Relaxed structures: In2GaP3

In In2GaP3, every P atom was replaced by As or Sb. Each began in the structure of In2GaP3, and the atoms and the lattice relaxed within its symmetry.

In2GaP3 (I-4m2), relaxed in PBEsol+D3 (SIESTA):
{"group": "I-4m2", "cell": {"a": 4.044, "c": 17.257}, "sites": [["Ga", "2a", 0, 0, 0], ["In", "4e", 0, 0, 0.3375], ["P", "2d", 0, 0.5, 0.75], ["P", "4f", 0, 0.5, 0.0745]]}

In2GaAs3 (I-4m2), relaxed in PBEsol+D3 (SIESTA):
{"group": "I-4m2", "cell": {"a": 4.196, "c": 17.85}, "sites": [["As", "2d", 0, 0.5, 0.75], ["As", "4f", 0, 0.5, 0.0751], ["Ga", "2a", 0, 0, 0], ["In", "4e", 0, 0, 0.3372]]}

In2GaSb3 (I-4m2), relaxed in PBEsol+D3 (SIESTA):
{"group": "I-4m2", "cell": {"a": 4.505, "c": 19.104}, "sites": [["Ga", "2a", 0, 0, 0], ["In", "4e", 0, 0, 0.3367], ["Sb", "2d", 0, 0.5, 0.75], ["Sb", "4f", 0, 0.5, 0.0762]]}

In2GaAs3 (I-4m2), held on the lattice of In2GaP3, relaxed in PBEsol+D3 (SIESTA):
{"group": "I-4m2", "cell": {"a": 4.044, "c": 17.257}, "sites": [["As", "2d", 0, 0.5, 0.75], ["As", "4f", 0, 0.5, 0.0745], ["Ga", "2a", 0, 0, 0], ["In", "4e", 0, 0, 0.3375]]}
